Relaxed structures: La8SnBi3Te4

One point defect at a time was put into La8SnBi3Te4: Te vacancy (site 2 of 2); La vacancy (next to 3 Bi and 3 Te). The perfect cell has 32 atoms. Its lattice was held, and the atoms relaxed.

La8SnBi3Te4 (R-3m), relaxed in r2SCAN:
{"group": "R-3m", "cell": {"a": 9.319, "c": 22.734}, "sites": [["Bi", "9e", 0, 0.5, 0], ["La", "6c", 0, 0, 0.2511], ["La", "18h", 0.0051, 0.5026, 0.7478], ["Sn", "3a", 0, 0, 0], ["Te", "3b", 0, 0, 0.5], ["Te", "9d", 0, 0.5, 0.5]]}

La8SnBi3Te4 (R-3m), relaxed in PBEsol:
{"group": "R-3m", "cell": {"a": 9.184, "c": 22.295}, "sites": [["Bi", "9e", 0, 0.5, 0], ["La", "6c", 0, 0, 0.2503], ["La", "18h", 0.0043, 0.5021, 0.7488], ["Sn", "3a", 0, 0, 0], ["Te", "3b", 0, 0, 0.5], ["Te", "9d", 0, 0.5, 0.5]]}

La8SnBi3Te4 (R-3m), relaxed in r2SCAN+rVV10:
{"group": "R-3m", "cell": {"a": 9.276, "c": 22.594}, "sites": [["Bi", "9e", 0, 0.5, 0], ["La", "6c", 0, 0, 0.251], ["La", "18h", 0.0049, 0.5024, 0.748], ["Sn", "3a", 0, 0, 0], ["Te", "3b", 0, 0, 0.5], ["Te", "9d", 0, 0.5, 0.5]]}

A neutral Te vacancy (site 2 of 2) in La8SnBi3Te4 (R-3m), 32-atom cell, relaxed in r2SCAN:
{"group": "C2/m", "cell": {"a": 16.141, "b": 9.319, "c": 16.082, "beta": 109.55}, "sites": [["Bi", "4i", 0.2482, 0, 0.7462], ["Bi", "8j", 0.0003, 0.2507, 0.2512], ["La", "4i", 0.124, 0, 0.8729], ["La", "4i", 0.1253, 0.5, 0.3743], ["La", "4i", 0.1261, 0.5, 0.8709], ["La", "4i", 0.1269, 0, 0.3726], ["La", "8j", 0.1263, 0.2551, 0.6264], ["La", "8j", 0.1276, 0.2461, 0.1288], ["Sn", "4i", 0.249, 0.5, 0.7488], ["Te", "2a", 0, 0, 0], ["Te", "2b", 0, 0.5, 0], ["Te", "2c", 0, 0, 0.5], ["Te", "4e", 0.25, 0.25, 0], ["Te", "4f", 0.25, 0.25, 0.5]]}

A neutral Te vacancy (site 2 of 2) in La8SnBi3Te4 (R-3m), 32-atom cell, relaxed in PBEsol:
{"group": "C2/m", "cell": {"a": 15.907, "b": 9.184, "c": 15.781, "beta": 109.63}, "sites": [["Bi", "4i", 0.248, 0.5, 0.2456], ["Bi", "8j", 0.0003, 0.2494, 0.7512], ["La", "4i", 0.1245, 0.5, 0.3744], ["La", "4i", 0.1253, 0, 0.8755], ["La", "4i", 0.1262, 0, 0.3725], ["La", "4i", 0.1269, 0.5, 0.8742], ["La", "8j", 0.1256, 0.2453, 0.1251], ["La", "8j", 0.1268, 0.2532, 0.6271], ["Sn", "4i", 0.2491, 0, 0.2487], ["Te", "2b", 0, 0.5, 0], ["Te", "2c", 0, 0, 0.5], ["Te", "2d", 0, 0.5, 0.5], ["Te", "4e", 0.25, 0.25, 0], ["Te", "4f", 0.25, 0.25, 0.5]]}

A neutral Te vacancy (site 2 of 2) in La8SnBi3Te4 (R-3m), 32-atom cell, relaxed in r2SCAN+rVV10:
{"group": "C2/m", "cell": {"a": 16.067, "b": 9.276, "c": 15.986, "beta": 109.57}, "sites": [["Bi", "4i", 0.248, 0, 0.7457], ["Bi", "8j", 0.0003, 0.2506, 0.2512], ["La", "4i", 0.1242, 0, 0.8731], ["La", "4i", 0.125, 0.5, 0.3748], ["La", "4i", 0.1261, 0.5, 0.8713], ["La", "4i", 0.1269, 0, 0.3729], ["La", "8j", 0.1258, 0.2555, 0.6258], ["La", "8j", 0.1275, 0.2465, 0.1285], ["Sn", "4i", 0.249, 0.5, 0.7488], ["Te", "2a", 0, 0, 0], ["Te", "2b", 0, 0.5, 0], ["Te", "2c", 0, 0, 0.5], ["Te", "4e", 0.25, 0.25, 0], ["Te", "4f", 0.25, 0.25, 0.5]]}

A neutral La vacancy (next to 3 Bi and 3 Te) in La8SnBi3Te4 (R-3m), 32-atom cell, relaxed in r2SCAN:
{"group": "R3m", "cell": {"a": 9.319, "c": 45.467}, "sites": [["Bi", "9b", 0.0018, 0.5009, 0.9998], ["Bi", "9b", 0.0034, 0.5017, 0.5005], ["La", "3a", 0, 0, 0.1267], ["La", "3a", 0, 0, 0.3743], ["La", "3a", 0, 0, 0.6251], ["La", "9b", 0.0001, 0.5001, 0.1272], ["La", "9b", 0.0082, 0.5041, 0.6251], ["La", "9b", 0.1683, 0.3365, 0.2067], ["La", "9b", 0.1692, 0.3383, 0.7071], ["Sn", "3a", 0, 0, 0.4998], ["Sn", "3a", 0, 0, 0.9999], ["Te", "3a", 0, 0, 0.2499], ["Te", "3a", 0, 0, 0.7498], ["Te", "9b", 0.0036, 0.5018, 0.2501], ["Te", "9b", 0.167, 0.334, 0.0834]]}

A neutral La vacancy (next to 3 Bi and 3 Te) in La8SnBi3Te4 (R-3m), 32-atom cell, relaxed in PBEsol:
{"group": "R3m", "cell": {"a": 9.184, "c": 44.59}, "sites": [["Bi", "9b", 0.0015, 0.5008, 0.9998], ["Bi", "9b", 0.0079, 0.504, 0.501], ["La", "3a", 0, 0, 0.1269], ["La", "3a", 0, 0, 0.375], ["La", "3a", 0, 0, 0.6244], ["La", "9b", 0.0002, 0.5001, 0.1265], ["La", "9b", 0.0069, 0.5035, 0.6247], ["La", "9b", 0.1679, 0.3358, 0.2072], ["La", "9b", 0.1687, 0.3375, 0.7076], ["Sn", "3a", 0, 0, 0.4998], ["Sn", "3a", 0, 0, 0.9999], ["Te", "3a", 0, 0, 0.2498], ["Te", "3a", 0, 0, 0.7498], ["Te", "9b", 0.0006, 0.5003, 0.2496], ["Te", "9b", 0.0008, 0.5004, 0.7503]]}

A neutral La vacancy (next to 3 Bi and 3 Te) in La8SnBi3Te4 (R-3m), 32-atom cell, relaxed in r2SCAN+rVV10:
{"group": "R3m", "cell": {"a": 9.276, "c": 45.188}, "sites": [["Bi", "9b", 0.0015, 0.5008, 0.9997], ["Bi", "9b", 0.0052, 0.5026, 0.5008], ["La", "3a", 0, 0, 0.1269], ["La", "3a", 0, 0, 0.3744], ["La", "3a", 0, 0, 0.6248], ["La", "9b", 0.0001, 0.5, 0.1271], ["La", "9b", 0.0079, 0.5039, 0.625], ["La", "9b", 0.1682, 0.3363, 0.2069], ["La", "9b", 0.169, 0.3381, 0.7072], ["Sn", "3a", 0, 0, 0.4998], ["Sn", "3a", 0, 0, 0.9999], ["Te", "3a", 0, 0, 0.2499], ["Te", "3a", 0, 0, 0.7498], ["Te", "9b", 0.0017, 0.5008, 0.2498], ["Te", "9b", 0.1668, 0.3336, 0.0834]]}
